Orthorhombic Al4GaN3O3 from first principles

This crystal was modelled from Al5N3O3 (Pmm2) by replacing 20% of the Al by Ga in an ordered pattern.

Our DFT code relaxed the cell in r2SCAN, with our DFT code's soft PAW datasets, plane waves to 500 eV, Gaussian smearing of 0.02 eV. A copy was also relaxed with the hybrid HSE06 (our DFT code) and PBEsol (our DFT code).

Computing times, on virtual CPUs of a shared AMD EPYC server
Method | k-points | One run
r2SCAN (our DFT code) | 8×3×6 | 43 s on 1 CPU
PBEsol (our DFT code) | 8×3×6 | 26 s on 1 CPU
MS0 (VASP) | 8×3×6 | not given
r2SCAN50 (our DFT code) | 5×2×4 | 78 s on 1 CPU
HSE06 (our DFT code) | 5×2×4 | 44 s on 1 CPU
One run is the wall time to compute the 11-atom cell from scratch, at fixed geometry with those k-points, plus any analysis of its bands, orbitals and charges, which differs between methods. Semilocal runs correct the energies, forces and stresses of r2SCAN50 (our DFT code) and HSE06 (our DFT code) for a coarse k-mesh, and a single run's time leaves them out.

The HSE06 k-mesh is coarse, which can put its gap about 0.05 eV off.

data_Al4GaN3O3
_symmetry_space_group_name_H-M 'Pmm2'
_symmetry_Int_Tables_number 25
_cell_length_a 3.076
_cell_length_b 9.346
_cell_length_c 4.404
_cell_angle_alpha 90
_cell_angle_beta 90
_cell_angle_gamma 90
loop_
_atom_site_label
_atom_site_fract_x
_atom_site_fract_y
_atom_site_fract_z
N1 0.5 0 0.2666
N2 0 0.1746 0.7441
O1 0 0.5 0.8519
O2 0.5 0.3059 0.2256
Ga1 0 0 0.9994
Al1 0 0.3355 0.0106
Al2 0.5 0.1673 0.5044

At 0 K, r2SCAN finds no imaginary vibration at the zone centre. Its r2SCAN energy of mixing from Al5N3O3 and Ga5N3O3 in the Pmm2 structure is −40 meV/atom.

Property | Method and value
Band gap (eV) | r2SCAN gives 3.74, HSE06 gives 4.64, PBEsol gives 2.99
Formation energy (eV/atom) | r2SCAN gives −2.108, HSE06 gives −1.981, PBEsol gives −1.929
Volume per atom (Å³) | r2SCAN gives 11.51, HSE06 gives 11.53, PBEsol gives 11.57
Mean static permittivity | r2SCAN gives 6.9, PBEsol gives 7.4
Bulk modulus (GPa) | HSE06 gives 133, PBEsol gives 123

In r2SCAN the gap is direct; the valence edge is mainly O p and N p; the conduction edge is mainly Al s and N s. r2SCAN50 typically makes a semiconductor's gap 2.2 eV too wide. The hybrid r2SCAN50 in our DFT code disagrees on the band gap, giving 7.92 eV.